Relaxed structures: Nb4N3

In Nb4N3, one Nb atom in 20 (5-fold site) was replaced by Ca, Cr or Au. All runs used one cell of 35 atoms, in which the atoms and the lattice relaxed.

Ca substituting for Nb (5-fold site) in Nb4N3 (I4/mmm), 1 in 20, relaxed in r2SCAN:
{"group": "I4", "cell": {"a": 9.879, "c": 8.631}, "sites": [["Ca", "2a", 0, 0, 0.2604], ["N", "2a", 0, 0, 0.992], ["N", "4b", 0, 0.5, 0.2502], ["N", "8c", 0.1001, 0.6993, 0.4993], ["N", "8c", 0.1028, 0.1973, 0.7511], ["N", "8c", 0.1038, 0.2065, 0.2507], ["Nb", "2a", 0, 0, 0.7378], ["Nb", "4b", 0, 0.5, 0], ["Nb", "8c", 0.0964, 0.6991, 0.7564], ["Nb", "8c", 0.1003, 0.6983, 0.2415], ["Nb", "8c", 0.1023, 0.1994, 0.9997], ["Nb", "8c", 0.1043, 0.208, 0.5037]]}

Ca substituting for Nb (5-fold site) in Nb4N3 (I4/mmm), 1 in 20, relaxed in PBEsol:
{"group": "I4", "cell": {"a": 9.799, "c": 8.6}, "sites": [["Ca", "2a", 0, 0, 0.258], ["N", "2a", 0, 0, 0.9945], ["N", "4b", 0, 0.5, 0.2498], ["N", "8c", 0.1, 0.6993, 0.5], ["N", "8c", 0.1033, 0.1977, 0.75], ["N", "8c", 0.104, 0.2066, 0.2496], ["Nb", "2a", 0, 0, 0.7455], ["Nb", "4b", 0, 0.5, 0.4999], ["Nb", "8c", 0.0959, 0.6997, 0.751], ["Nb", "8c", 0.0996, 0.6986, 0.2485], ["Nb", "8c", 0.1024, 0.1995, 0.999], ["Nb", "8c", 0.1036, 0.2071, 0.5026]]}

Ca substituting for Nb (5-fold site) in Nb4N3 (I4/mmm), 1 in 20, relaxed in HSE06:
{"group": "I4", "cell": {"a": 9.817, "c": 8.574}, "sites": [["Ca", "2a", 0, 0, 0.2603], ["N", "2a", 0, 0, 0.9921], ["N", "4b", 0, 0.5, 0.2492], ["N", "8c", 0.1001, 0.6989, 0.5001], ["N", "8c", 0.1028, 0.1972, 0.7506], ["N", "8c", 0.1041, 0.2064, 0.2501], ["Nb", "2a", 0, 0, 0.7381], ["Nb", "4b", 0, 0.5, 0.4993], ["Nb", "8c", 0.0964, 0.6989, 0.7571], ["Nb", "8c", 0.1002, 0.6977, 0.2424], ["Nb", "8c", 0.1026, 0.1993, 0.9992], ["Nb", "8c", 0.1044, 0.2078, 0.5036]]}

Cr substituting for Nb (5-fold site) in Nb4N3 (I4/mmm), 1 in 20, spin-polarized, relaxed in r2SCAN:
{"group": "I4", "cell": {"a": 9.796, "c": 8.615}, "sites": [["Cr", "2a", 0, 0, 0.2471], ["N", "2a", 0, 0, 0.0023], ["N", "4b", 0, 0.5, 0.2487], ["N", "8c", 0.097, 0.192, 0.2498], ["N", "8c", 0.1, 0.7, 0.5019], ["N", "8c", 0.1003, 0.1993, 0.7487], ["Nb", "2a", 0, 0, 0.7423], ["Nb", "4b", 0, 0.5, 0.4993], ["Nb", "8c", 0.0987, 0.6991, 0.761], ["Nb", "8c", 0.0992, 0.6984, 0.2434], ["Nb", "8c", 0.1005, 0.2005, 0.4984], ["Nb", "8c", 0.1018, 0.1993, 0.9998]]}

Cr substituting for Nb (5-fold site) in Nb4N3 (I4/mmm), 1 in 20, spin-polarized, relaxed in PBEsol:
{"group": "I4", "cell": {"a": 9.713, "c": 8.574}, "sites": [["Cr", "2a", 0, 0, 0.2468], ["N", "2a", 0, 0, 0.0043], ["N", "4b", 0, 0.5, 0.2493], ["N", "8c", 0.0969, 0.1923, 0.2496], ["N", "8c", 0.1, 0.1999, 0.7486], ["N", "8c", 0.1001, 0.7, 0.5014], ["Nb", "2a", 0, 0, 0.7482], ["Nb", "4b", 0, 0.5, 0.4997], ["Nb", "8c", 0.0991, 0.6995, 0.2489], ["Nb", "8c", 0.0991, 0.6994, 0.7544], ["Nb", "8c", 0.0994, 0.1985, 0.4972], ["Nb", "8c", 0.1007, 0.1987, 0.0005]]}

Cr substituting for Nb (5-fold site) in Nb4N3 (I4/mmm), 1 in 20, spin-polarized, relaxed in HSE06:
{"group": "I4", "cell": {"a": 9.738, "c": 8.56}, "sites": [["Cr", "2a", 0, 0, 0.2471], ["N", "2a", 0, 0, 0.0014], ["N", "4b", 0, 0.5, 0.249], ["N", "8c", 0.0974, 0.1925, 0.2498], ["N", "8c", 0.0999, 0.6995, 0.5017], ["N", "8c", 0.1006, 0.1991, 0.749], ["Nb", "2a", 0, 0, 0.7418], ["Nb", "4b", 0, 0.5, 0.4995], ["Nb", "8c", 0.0985, 0.699, 0.7606], ["Nb", "8c", 0.0993, 0.6981, 0.2432], ["Nb", "8c", 0.1006, 0.2004, 0.4994], ["Nb", "8c", 0.1021, 0.1996, 0.9994]]}

Au substituting for Nb (5-fold site) in Nb4N3 (I4/mmm), 1 in 20, relaxed in r2SCAN:
{"group": "I4", "cell": {"a": 9.892, "c": 8.611}, "sites": [["Au", "2a", 0, 0, 0.367], ["N", "2a", 0, 0, 0.9952], ["N", "4b", 0, 0.5, 0.247], ["N", "8c", 0.1008, 0.6997, 0.4989], ["N", "8c", 0.1041, 0.2068, 0.243], ["N", "8c", 0.1044, 0.1979, 0.7438], ["Nb", "2a", 0, 0, 0.7425], ["Nb", "4b", 0, 0.5, 0.4974], ["Nb", "8c", 0.0937, 0.7018, 0.7561], ["Nb", "8c", 0.0979, 0.7026, 0.2422], ["Nb", "8c", 0.1008, 0.1949, 0.9971], ["Nb", "8c", 0.1101, 0.2192, 0.4955]]}

Au substituting for Nb (5-fold site) in Nb4N3 (I4/mmm), 1 in 20, relaxed in PBEsol:
{"group": "I4", "cell": {"a": 9.803, "c": 8.589}, "sites": [["Au", "2a", 0, 0, 0.3564], ["N", "2a", 0, 0, 0.9951], ["N", "4b", 0, 0.5, 0.2478], ["N", "8c", 0.1008, 0.6993, 0.4987], ["N", "8c", 0.1044, 0.2064, 0.2426], ["N", "8c", 0.1051, 0.1982, 0.7454], ["Nb", "2a", 0, 0, 0.7441], ["Nb", "4b", 0, 0.5, 0.498], ["Nb", "8c", 0.0931, 0.7007, 0.7499], ["Nb", "8c", 0.097, 0.7022, 0.2476], ["Nb", "8c", 0.1011, 0.1959, 0.9967], ["Nb", "8c", 0.1084, 0.2158, 0.4972]]}

Au substituting for Nb (5-fold site) in Nb4N3 (I4/mmm), 1 in 20, relaxed in HSE06:
{"group": "I4", "cell": {"a": 9.828, "c": 8.551}, "sites": [["Au", "2a", 0, 0, 0.3535], ["N", "2a", 0, 0, 0.9906], ["N", "4b", 0, 0.5, 0.2482], ["N", "8c", 0.1008, 0.6993, 0.499], ["N", "8c", 0.1046, 0.198, 0.7461], ["N", "8c", 0.1051, 0.207, 0.2436], ["Nb", "2a", 0, 0, 0.736], ["Nb", "4b", 0, 0.5, 0.4984], ["Nb", "8c", 0.0935, 0.7013, 0.7567], ["Nb", "8c", 0.0974, 0.7018, 0.2413], ["Nb", "8c", 0.1012, 0.1955, 0.9977], ["Nb", "8c", 0.1082, 0.2157, 0.4972]]}
